MgHgPb2As3P (P1)

MgHgPb2As3P was built from MgHgSn2As4 (I-4) by replacing 25% of the As by P in an ordered pattern, then replacing Sn by Pb.

Structure relaxed by r2SCAN in our DFT code. Relaxed separately: PBEsol (our DFT code) and the machine-learned potential PET-OMAD-S+D3(BJ).

Computing times, on virtual CPUs of a shared AMD EPYC server
Method | k-points | One run
r2SCAN (our DFT code) | 5×5×6 | 3.5 min on 1 CPU
r2SCAN (GPAW) | 5×5×6 | not given
PBEsol (our DFT code) | 5×5×6 | 2 min on 1 CPU
r2SCAN+rVV10 (VASP) | 5×5×6 | not given
MGGAC (VASP) | 5×5×6 | not given
HSE06 (our DFT code) | 3×3×3 | 2.1 min on 1 CPU
HISS (our DFT code) | 3×3×3 | 1.9 min on 1 CPU
PET-OMAD-S+D3(BJ) | n/a | under 1 s on 1 CPU
One run is the wall time to compute the 8-atom cell from scratch, at fixed geometry with those k-points, plus any analysis of its bands, orbitals and charges, which differs between methods. Semilocal runs correct the energies, forces and stresses of HSE06 (our DFT code) and HISS (our DFT code) for a coarse k-mesh, and a single run's time leaves them out.

The formation energy's elemental references include orthorhombic P.

The crystal is triclinic (P1). Its primitive cell in fractional coordinates:
a, b, c = 7.526, 7.502, 7.496 Å; α, β, γ = 131.41°, 131.99°, 70.69°
Mg 0.9826 0.9985 0.9917
P 0.6293 0.1242 0.0009
As 0.8894 0.8704 0.5115
As 0.123 0.6352 0.0073
As 0.3551 0.3666 0.4743
Pb 0.4996 0.4949 0.9948
Pb 0.7473 0.2447 0.4941
Hg 0.2738 0.7655 0.5254

Mg has 3 As at 2.62 to 2.63 and 1 P at 2.54 Å; Hg has 3 As at 2.66 to 2.68 and 1 P at 2.53 Å.

Property | Method and value
Formation energy (eV/atom) | r2SCAN gives −0.081, PBEsol gives 0.038, PET-OMAD-S+D3(BJ) gives 0.137
Volume per atom (Å³) | r2SCAN gives 28.89, PBEsol gives 28.51, PET-OMAD-S+D3(BJ) gives 27.38
Bulk modulus (GPa) | PBEsol gives 49, PET-OMAD-S+D3(BJ) gives 49
Shear modulus (GPa) | PBEsol gives 19, PET-OMAD-S+D3(BJ) gives 18
Debye temperature from elasticity (K) | PBEsol gives 185, PET-OMAD-S+D3(BJ) gives 178

It has no band gap in r2SCAN. It has none in HSE06 either.

At 0 K, r2SCAN finds no imaginary vibration at the zone centre.